Trigonal NaNbWO6 from first principles

This crystal was derived from LiNbWO6 (R3) by replacing Li by Na.

Structure relaxed by PBE in the program Quantum ESPRESSO. Also run on that structure: mBJ (VASP). Relaxed separately: the machine-learned potential SevenNet-0.

Computing times, on virtual CPUs of a shared server
Method | k-points | One run
PBE (Quantum ESPRESSO) | 6×6×6 | 3.1 min on 2 CPUs
mBJ (VASP) | 6×6×6 | not given
SevenNet-0 | n/a | under 1 s on 1 CPU
One run is the wall time to compute the 9-atom cell from scratch, at fixed geometry with those k-points, plus any analysis of its bands, orbitals and charges, which differs between methods.

Spin-orbit coupling is left out of the properties listed below, though the crystal holds W. In PBE, the conduction edge lies off the points of symmetry and was only roughly located, which at times puts the electron mass 10% or more off.

data_NaNbWO6
_symmetry_space_group_name_H-M 'R3'
_symmetry_Int_Tables_number 146
_cell_length_a 5.498
_cell_length_b 5.498
_cell_length_c 13.653
_cell_angle_alpha 90
_cell_angle_beta 90
_cell_angle_gamma 120
loop_
_atom_site_label
_atom_site_fract_x
_atom_site_fract_y
_atom_site_fract_z
Na1 0 0 0.7731
O1 0.4658 0.0075 0.254
O2 0.2152 0.3285 0.0849
Nb1 0 0 0.5199
W1 0 0 0.0174

Na has 6 O at 2.49 to 2.55 Å; Nb has 6 O at 1.88 to 2.14 Å; W has 6 O at 1.84 to 2.05 Å.

At 0 K, SevenNet-0 finds it unstable against strain.

Band gap (eV): PBE gives 2.28, mBJ gives 3.07
Formation energy (eV/atom): PBE gives −2.346
Volume per atom (Å³): PBE gives 13.24, SevenNet-0 gives 13.39
Harmonic-mean electron mass (m_e): PBE gives 1.002

In PBE the gap is direct; the valence edge is mainly O p; the conduction edge is mainly W d and Nb d.